Relaxed structures: Ag3AsO4

In Ag3AsO4, a fraction x of the As atoms was replaced by Bi. Every composition used one cell of 16 atoms with 2 of these sites, and the atoms and the lattice relaxed.

Ag3AsO4 (R3c), relaxed in optB88-vdW (SIESTA):
{"group": "R3c", "cell": {"a": 8.772, "c": 10.718}, "sites": [["Ag", "18b", 0.0934, 0.4049, 0.668], ["As", "6a", 0, 0, 0.2608], ["O", "6a", 0, 0, 0.098], ["O", "18b", 0.1039, 0.2179, 0.8174]]}

Ag6BiAsO8 (R3), relaxed in PBEsol (VASP) (doubtful: it relaxed to a cell whose proportions differ from the given one's by over 8%):
{"group": "R3", "cell": {"a": 8.414, "c": 11.061}, "sites": [["Ag", "9b", 0.0134, 0.2531, 0.9898], ["Ag", "9b", 0.089, 0.6817, 0.1602], ["As", "3a", 0, 0, 0.737], ["Bi", "3a", 0, 0, 0.2588], ["O", "3a", 0, 0, 0.4731], ["O", "3a", 0, 0, 0.8942], ["O", "9b", 0.1978, 0.4063, 0.8308], ["O", "9b", 0.2123, 0.7733, 0.355]]}

Ag6BiAsO8 (R3), relaxed in optB88-vdW (SIESTA) (doubtful: it relaxed to a cell whose proportions differ from the given one's by over 8%):
{"group": "R3", "cell": {"a": 8.693, "c": 11.082}, "sites": [["Ag", "9b", 0.0037, 0.25, 0.9889], ["Ag", "9b", 0.0861, 0.675, 0.1602], ["As", "3a", 0, 0, 0.7404], ["Bi", "3a", 0, 0, 0.2523], ["O", "3a", 0, 0, 0.4594], ["O", "3a", 0, 0, 0.9006], ["O", "9b", 0.1963, 0.4006, 0.8343], ["O", "9b", 0.22, 0.7764, 0.3557]]}

Ag3BiO4 (P-43n), unstable to distortion according to a learned potential, relaxed in PBEsol (VASP):
{"group": "P-43n", "cell": {"a": 6.082}, "sites": [["Ag", "6d", 0, 0.5, 0.25], ["Bi", "2a", 0, 0, 0], ["O", "8e", 0.2249, 0.2249, 0.2249]]}
